Computed properties of ScAl6BSb8 (P3m1)

This crystal was derived from InAl6BN8 (P3m1; itself made from AlN by substitution) by replacing In by Sc, then replacing N by Sb.

Method
Structure relaxed by r2SCAN in our DFT code. Also run on that structure: MGGAC (VASP). Relaxed separately: PBEsol (our DFT code) and the machine-learned potential SevenNet-l3i5.

Computing times, on virtual CPUs of a shared AMD EPYC server
Method | k-points | One run
r2SCAN (our DFT code) | 7×7×1 | 80 s on 1 CPU
r2SCAN (VASP) | 7×7×1 | not given
PBEsol (our DFT code) | 7×7×1 | 43 s on 1 CPU
MGGAC (VASP) | 7×7×1 | not given
TPSS (VASP) | 7×7×1 | not given
HISS+SOC (our DFT code) | 4×4×1 | 2.5 min on 8 CPUs
SevenNet-l3i5 | n/a | under 1 s on 1 CPU
One run is the wall time to compute the 16-atom cell from scratch, at fixed geometry with those k-points, plus any analysis of its bands, orbitals and charges, which differs between methods.

Spin-orbit coupling is left out of the properties listed below, though the crystal holds Sb. MGGAC is a meta-GGA whose exchange comes from a model hole and depends on the kinetic energy density alone.

Structure
The crystal is trigonal (P3m1). Its primitive cell in fractional coordinates:
a, b, c = 4.291, 4.291, 28.92 Å; α, β, γ = 90°, 90°, 120°
B 0 0 0.8783
Sb 0 0 0.2089
Sb 0.6667 0.3333 0.0838
Sb 0 0 0.4775
Sb 0.6667 0.3333 0.3328
Sb 0 0 0.7285
Sb 0.6667 0.3333 0.6036
Sb 0 0 0.9584
Sb 0.6667 0.3333 0.8541
Al 0 0 0.1162
Al 0.6667 0.3333 0.2411
Al 0.6667 0.3333 0.511
Al 0 0 0.6359
Al 0.6667 0.3333 0.7609
Al 0.6667 0.3333 0.9913
Sc 0 0 0.3774

Sc has 4 Sb at 2.79 to 2.89 Å; Al has 4 Sb at 2.65 to 2.70 Å; B has 4 Sb at 2.32 to 2.57 Å.

Stability
At 0 K, PBEsol finds a vibration that is very soft or unstable.

Properties
Property | r2SCAN | PBEsol | SevenNet-l3i5 | MGGAC
Band gap (eV) | 0.00 | 0.00 | n/a | 0.13
Formation energy (eV/atom) | −0.138 | 0.006 | −0.059 | n/a
Volume per atom (Å³) | 28.82 | 28.37 | 29.16 | n/a
Bulk modulus (GPa) | n/a | n/a | 50 | n/a
Highest TO phonon at Γ (cm⁻¹) | n/a | 524 | 474 | n/a

It has no band gap in r2SCAN.